Relaxed structures: Ga2Se5

In Ga2Se5, a fraction x of the Ga atoms was replaced by Al. Every composition used one cell of 7 atoms with 2 of these sites, and the atoms and the lattice relaxed.

Ga2Se5 (I4/m), relaxed in AM05 (VASP):
{"group": "I4/m", "cell": {"a": 7.357, "c": 6.429}, "sites": [["Ga", "4d", 0, 0.5, 0.25], ["Se", "2a", 0, 0, 0], ["Se", "8h", 0.1692, 0.3175, 0]]}

Ga2Se5 (I4/m), relaxed in r2SCAN+D3(BJ)-ATM (our DFT code):
{"group": "I4/m", "cell": {"a": 7.31, "c": 6.428}, "sites": [["Ga", "4d", 0, 0.5, 0.25], ["Se", "2a", 0, 0, 0], ["Se", "8h", 0.1732, 0.321, 0]]}

Ga2Se5 (I4/m), relaxed in SCAN+rVV10 (VASP):
{"group": "I4/m", "cell": {"a": 7.315, "c": 6.418}, "sites": [["Ga", "4d", 0, 0.5, 0.25], ["Se", "2a", 0, 0, 0], ["Se", "8h", 0.1735, 0.3204, 0]]}

Ga2Se5 (I4/m), relaxed in LDA (CP2K):
{"group": "I4/m", "cell": {"a": 7.159, "c": 6.376}, "sites": [["Ga", "4d", 0, 0.5, 0.25], ["Se", "2a", 0, 0, 0], ["Se", "8h", 0.179, 0.6817, 0.5]]}

AlGaSe5 (I-4), relaxed in AM05 (VASP):
{"group": "I-4", "cell": {"a": 7.337, "c": 6.407}, "sites": [["Al", "2c", 0, 0.5, 0.25], ["Ga", "2d", 0, 0.5, 0.75], ["Se", "2a", 0, 0, 0], ["Se", "8g", 0.1703, 0.3181, 0.0006]]}

AlGaSe5 (I-4), relaxed in SCAN+rVV10 (VASP):
{"group": "I-4", "cell": {"a": 7.318, "c": 6.395}, "sites": [["Al", "2c", 0, 0.5, 0.25], ["Ga", "2d", 0, 0.5, 0.75], ["Se", "2a", 0, 0, 0], ["Se", "8g", 0.1723, 0.3211, 0.0016]]}

AlGaSe5 (I-4), relaxed in LDA (CP2K):
{"group": "I-4", "cell": {"a": 7.162, "c": 6.351}, "sites": [["Al", "2c", 0, 0.5, 0.25], ["Ga", "2d", 0, 0.5, 0.75], ["Se", "2a", 0, 0, 0], ["Se", "8g", 0.1785, 0.6807, 0.4988]]}

Al2Se5 (I4/m), relaxed in SCAN+rVV10 (VASP):
{"group": "I4/m", "cell": {"a": 7.316, "c": 6.379}, "sites": [["Al", "4d", 0, 0.5, 0.25], ["Se", "2a", 0, 0, 0], ["Se", "8h", 0.1713, 0.322, 0]]}

Al2Se5 (I4/m), relaxed in HSE06 (VASP):
{"group": "I4/m", "cell": {"a": 7.414, "c": 6.401}, "sites": [["Al", "4d", 0, 0.5, 0.25], ["Se", "2a", 0, 0, 0], ["Se", "8h", 0.1619, 0.3181, 0]]}

Al2Se5 (I4/m), relaxed in LDA (CP2K):
{"group": "I4/m", "cell": {"a": 7.164, "c": 6.333}, "sites": [["Al", "4d", 0, 0.5, 0.25], ["Se", "2a", 0, 0, 0], ["Se", "8h", 0.1777, 0.6796, 0.5]]}
